Relaxed structures: Nb4BCP2

One point defect at a time was put into Nb4BCP2: C vacancy; C-on-P antisite. The perfect cell has 32 atoms. Its lattice was held, and the atoms relaxed.

A neutral C vacancy in Nb4BCP2 (P-3m1), 32-atom cell, relaxed in PBEsol (GPAW):
{"group": "P-3m1", "cell": {"a": 6.582, "c": 11.549}, "sites": [["B", "1b", 0, 0, 0.5], ["B", "3f", 0, 0.5, 0.5], ["C", "3e", 0, 0.5, 0], ["Nb", "2d", "1/3", "2/3", 0.607], ["Nb", "2d", "1/3", "2/3", 0.9004], ["Nb", "6i", 0.1659, 0.3318, 0.3935], ["Nb", "6i", 0.1694, 0.3388, 0.1017], ["P", "2d", "1/3", "2/3", 0.244], ["P", "6i", 0.1648, 0.3297, 0.7527]]}

A neutral C-on-P antisite in Nb4BCP2 (P-3m1), 32-atom cell, relaxed in PBEsol (GPAW):
{"group": "P3m1", "cell": {"a": 6.582, "c": 11.549}, "sites": [["B", "1b", "1/3", "2/3", 0.5077], ["B", "3d", 0.3319, 0.166, 0.5022], ["C", "1a", 0, 0, 0.7533], ["C", "1b", "1/3", "2/3", 0.9925], ["C", "3d", 0.3318, 0.1659, 0.9977], ["Nb", "1a", 0, 0, 0.0982], ["Nb", "1a", 0, 0, 0.3947], ["Nb", "1c", "2/3", "1/3", 0.6073], ["Nb", "1c", "2/3", "1/3", 0.9001], ["Nb", "3d", 0.0018, 0.5009, 0.0959], ["Nb", "3d", 0.002, 0.501, 0.3959], ["Nb", "3d", 0.1589, 0.3177, 0.8944], ["Nb", "3d", 0.1597, 0.3193, 0.6137], ["P", "1c", "2/3", "1/3", 0.2481], ["P", "3d", 0.1673, 0.3345, 0.2478], ["P", "3d", 0.5009, 0.0019, 0.7518]]}
